Relaxed structures: Ga8Se5S3

In a sheet of Ga8Se5S3, a fraction x of the S atoms was replaced by Te. Every composition used one cell of 16 atoms with 3 of these sites, and the atoms and the in-plane lattice relaxed.

A sheet of Ga8Se5S3, relaxed in r2SCAN (VASP):
16
Lattice="-12.8081 0 0 0 -3.7015 0 0 0 17.8881" pbc="T T F"
Se -5.284 -1.851 6.545
Se -8.538 0 6.53
Se -11.793 -1.851 6.557
S -2.135 0 6.723
Ga -9.624 -1.851 7.711
Ga -6.385 0 7.714
Ga -3.154 -1.851 7.755
Ga -0.046 0 7.757
Ga -9.589 -1.851 10.152
Ga -3.168 -1.851 10.196
Ga -6.426 0 10.154
Ga -0.032 0 10.195
S -8.538 0 11.166
S -2.135 0 11.229
Se -11.734 -1.851 11.368
Se -5.346 -1.851 11.351

A sheet of Ga8Se5TeS2, relaxed in r2SCAN (VASP):
16
Lattice="-12.9977 0 0 0 -3.7673 0 0 0 17.9587" pbc="T T F"
Se -8.663 0 6.491
Se -11.982 -1.884 6.604
Se -5.345 -1.884 6.552
S -2.161 0 6.839
Ga -9.746 -1.884 7.662
Ga -6.485 0 7.669
Ga -3.222 -1.884 7.815
Ga -0.025 0 7.81
Ga -9.682 -1.884 10.1
Ga -6.573 0 10.107
Ga -12.915 0 10.249
Ga -3.339 -1.884 10.25
S -8.67 0 11.109
Se -5.556 -1.884 11.314
Se -11.776 -1.884 11.358
Te -2.174 0 11.641

A sheet of Ga8Se5TeS2, relaxed in PBEsol (GPAW):
16
Lattice="-12.9508 0 0 0 -3.7544 0 0 0 17.9587" pbc="T T F"
Se -5.331 -1.877 6.522
Se -8.634 0 6.473
Se -11.937 -1.877 6.579
S -2.153 0 6.799
Ga -9.712 -1.877 7.669
Ga -6.462 0 7.67
Ga -3.216 -1.877 7.804
Ga -0.022 0 7.81
Ga -9.648 -1.877 10.11
Ga -6.539 0 10.111
Ga -3.325 -1.877 10.242
Ga -12.872 0 10.252
S -8.637 0 11.149
Se -5.529 -1.877 11.345
Se -11.74 -1.877 11.389
Te -2.167 0 11.646

A sheet of Ga8Se5Te2S, relaxed in r2SCAN (VASP):
16
Lattice="-13.2019 0 0 0 -3.8356 0 0 0 18.0264" pbc="T T F"
Te -2.208 0 6.333
Se -12.002 -1.918 6.628
Se -5.6 -1.918 6.696
Se -8.798 0 6.775
Ga -3.358 -1.918 7.71
Ga -13.136 0 7.71
Ga -9.894 -1.918 7.889
Ga -6.609 0 7.888
Ga -3.237 -1.918 10.144
Ga -0.064 0 10.148
Ga -9.996 -1.918 10.323
Ga -6.504 0 10.328
S -2.197 0 11.11
Se -12.251 -1.918 11.344
Se -5.352 -1.918 11.407
Te -8.809 0 11.679

A sheet of Ga8Se5Te2S, relaxed in PBEsol (GPAW):
16
Lattice="-13.1444 0 0 0 -3.8157 0 0 0 18.0264" pbc="T T F"
Te -2.196 0 6.328
Se -11.957 -1.908 6.599
Se -5.568 -1.908 6.663
Se -8.758 0 6.737
Ga -3.339 -1.908 7.72
Ga -13.082 0 7.715
Ga -9.852 -1.908 7.877
Ga -6.575 0 7.881
Ga -3.227 -1.908 10.156
Ga -0.058 0 10.157
Ga -9.955 -1.908 10.311
Ga -6.48 0 10.322
S -2.19 0 11.155
Se -12.192 -1.908 11.379
Se -5.338 -1.908 11.435
Te -8.77 0 11.679

A sheet of Ga8Se5Te3, relaxed in r2SCAN (VASP):
16
Lattice="-13.4328 0 0 0 -3.8976 0 0 0 18.0941" pbc="T T F"
Te -2.24 0 6.459
Se -12.222 -1.949 6.683
Se -5.687 -1.949 6.696
Se -8.956 0 6.734
Ga -10.041 -1.949 7.849
Ga -3.451 -1.949 7.772
Ga -13.339 0 7.773
Ga -6.744 0 7.836
Ga -3.424 -1.949 10.203
Ga -13.372 0 10.213
Ga -10.101 -1.949 10.283
Ga -6.683 0 10.275
Se -12.319 -1.949 11.344
Se -5.591 -1.949 11.369
Te -2.243 0 11.526
Te -8.959 0 11.638

A sheet of Ga8Se5Te3, relaxed in PBEsol (GPAW):
16
Lattice="-13.3632 0 0 0 -3.8744 0 0 0 18.0941" pbc="T T F"
Te -2.228 0 6.453
Se -12.167 -1.937 6.648
Se -5.655 -1.937 6.665
Se -8.906 0 6.704
Ga -9.994 -1.937 7.838
Ga -3.435 -1.937 7.778
Ga -13.272 0 7.773
Ga -6.702 0 7.837
Ga -3.407 -1.937 10.212
Ga -13.301 0 10.216
Ga -10.052 -1.937 10.275
Ga -6.645 0 10.281
Se -12.256 -1.937 11.378
Se -5.563 -1.937 11.408
Te -2.227 0 11.545
Te -8.914 0 11.643
